Relaxed structures: InGaS3

One point defect at a time was put into InGaS3: Ga vacancy; Ga-on-In antisite. The perfect cell has 40 atoms. Its lattice was held, and the atoms relaxed.

InGaS3 (R3c), relaxed in r2SCAN+rVV10:
{"group": "R3c", "cell": {"a": 6.366, "c": 17.064}, "sites": [["Ga", "6a", 0, 0, 0.3552], ["In", "6a", 0, 0, 0.1418], ["S", "18b", 0.046, 0.3543, 0.4177]]}

A neutral Ga vacancy in InGaS3 (R3c), 40-atom cell, spin-polarized, relaxed in r2SCAN:
{"group": "R3", "cell": {"a": 12.772, "c": 17.159}, "sites": [["Ga", "3a", 0, 0, 0.8576], ["Ga", "9b", 0.1636, 0.8291, 0.6875], ["Ga", "9b", 0.1683, 0.8238, 0.19], ["In", "3a", 0, 0, 0.1558], ["In", "3a", 0, 0, 0.6426], ["In", "9b", 0.1631, 0.3403, 0.9748], ["In", "9b", 0.1642, 0.83, 0.4726], ["S", "9b", 0.0045, 0.3214, 0.0803], ["S", "9b", 0.0056, 0.6535, 0.2538], ["S", "9b", 0.0079, 0.8246, 0.0827], ["S", "9b", 0.0133, 0.8571, 0.7506], ["S", "9b", 0.0167, 0.1895, 0.5821], ["S", "9b", 0.0282, 0.1718, 0.2501], ["S", "9b", 0.1758, 0.6992, 0.0895], ["S", "9b", 0.1775, 0.0217, 0.9158]]}

A neutral Ga vacancy in InGaS3 (R3c), 40-atom cell, spin-polarized, relaxed in PBEsol (doubtful):
{"group": "R3", "cell": {"a": 12.713, "c": 17.021}, "sites": [["Ga", "3a", 0, 0, 0.8565], ["Ga", "9b", 0.1651, 0.8287, 0.6861], ["Ga", "9b", 0.1697, 0.3399, 0.184], ["In", "3a", 0, 0, 0.1567], ["In", "3a", 0, 0, 0.6406], ["In", "9b", 0.0006, 0.5053, 0.1387], ["In", "9b", 0.1661, 0.3423, 0.9734], ["S", "9b", 0.008, 0.3227, 0.0823], ["S", "9b", 0.0088, 0.6551, 0.2536], ["S", "9b", 0.0107, 0.8247, 0.0845], ["S", "9b", 0.0147, 0.859, 0.7516], ["S", "9b", 0.0169, 0.1918, 0.5836], ["S", "9b", 0.0306, 0.1705, 0.2542], ["S", "9b", 0.177, 0.4875, 0.5836], ["S", "9b", 0.1812, 0.6977, 0.0882]]}

A neutral Ga vacancy in InGaS3 (R3c), 40-atom cell, spin-polarized, relaxed in r2SCAN+rVV10:
{"group": "R3", "cell": {"a": 12.733, "c": 17.064}, "sites": [["Ga", "3a", 0, 0, 0.8573], ["Ga", "9b", 0.1644, 0.8294, 0.6868], ["Ga", "9b", 0.1691, 0.8265, 0.1865], ["In", "3a", 0, 0, 0.1557], ["In", "3a", 0, 0, 0.6422], ["In", "9b", 0.0004, 0.5036, 0.1391], ["In", "9b", 0.1648, 0.3415, 0.9742], ["S", "9b", 0.006, 0.3216, 0.0816], ["S", "9b", 0.0072, 0.6547, 0.2536], ["S", "9b", 0.0087, 0.8242, 0.0836], ["S", "9b", 0.0137, 0.8571, 0.7513], ["S", "9b", 0.016, 0.1901, 0.5831], ["S", "9b", 0.029, 0.1712, 0.2516], ["S", "9b", 0.1773, 0.489, 0.5833], ["S", "9b", 0.1797, 0.6977, 0.0886]]}

A neutral Ga-on-In antisite in InGaS3 (R3c), 40-atom cell, relaxed in r2SCAN:
{"group": "R3", "cell": {"a": 12.772, "c": 17.159}, "sites": [["Ga", "3a", 0, 0, 0.1477], ["Ga", "3a", 0, 0, 0.3544], ["Ga", "3a", 0, 0, 0.8556], ["Ga", "9b", 0.0031, 0.5019, 0.855], ["Ga", "9b", 0.1682, 0.8299, 0.6917], ["In", "3a", 0, 0, 0.6406], ["In", "9b", 0.0001, 0.5, 0.6422], ["In", "9b", 0.1666, 0.8332, 0.4763], ["S", "9b", 0.0082, 0.1894, 0.5833], ["S", "9b", 0.0095, 0.1508, 0.2474], ["S", "9b", 0.0111, 0.3557, 0.7497], ["S", "9b", 0.0113, 0.6553, 0.2514], ["S", "9b", 0.0115, 0.8316, 0.0863], ["S", "9b", 0.0135, 0.8559, 0.7501], ["S", "9b", 0.1772, 0.0228, 0.9173], ["S", "9b", 0.1775, 0.6893, 0.0832]]}

A neutral Ga-on-In antisite in InGaS3 (R3c), 40-atom cell, relaxed in PBEsol:
{"group": "R3", "cell": {"a": 12.713, "c": 17.021}, "sites": [["Ga", "3a", 0, 0, 0.1467], ["Ga", "3a", 0, 0, 0.3534], ["Ga", "3a", 0, 0, 0.8541], ["Ga", "9b", 0.0031, 0.5014, 0.8538], ["Ga", "9b", 0.1683, 0.8305, 0.6898], ["In", "3a", 0, 0, 0.6399], ["In", "9b", 0.0003, 0.5004, 0.6414], ["In", "9b", 0.1664, 0.8329, 0.4753], ["S", "9b", 0.0094, 0.1497, 0.248], ["S", "9b", 0.0098, 0.1913, 0.5846], ["S", "9b", 0.0113, 0.357, 0.7505], ["S", "9b", 0.0118, 0.6907, 0.5855], ["S", "9b", 0.0121, 0.8313, 0.0866], ["S", "9b", 0.0139, 0.8574, 0.751], ["S", "9b", 0.1781, 0.024, 0.9178], ["S", "9b", 0.1783, 0.6909, 0.0844]]}

A neutral Ga-on-In antisite in InGaS3 (R3c), 40-atom cell, relaxed in r2SCAN+rVV10:
{"group": "R3", "cell": {"a": 12.733, "c": 17.064}, "sites": [["Ga", "3a", 0, 0, 0.1471], ["Ga", "3a", 0, 0, 0.354], ["Ga", "3a", 0, 0, 0.8548], ["Ga", "9b", 0.003, 0.5017, 0.8545], ["Ga", "9b", 0.1683, 0.8301, 0.6908], ["In", "3a", 0, 0, 0.6403], ["In", "9b", 0.0001, 0.5001, 0.6418], ["In", "9b", 0.1665, 0.8331, 0.4759], ["S", "9b", 0.0084, 0.1898, 0.5839], ["S", "9b", 0.0096, 0.1509, 0.2477], ["S", "9b", 0.0111, 0.6894, 0.5851], ["S", "9b", 0.0113, 0.3221, 0.0834], ["S", "9b", 0.0113, 0.8314, 0.0864], ["S", "9b", 0.0138, 0.8562, 0.7505], ["S", "9b", 0.1772, 0.023, 0.9175], ["S", "9b", 0.1779, 0.6896, 0.0837]]}
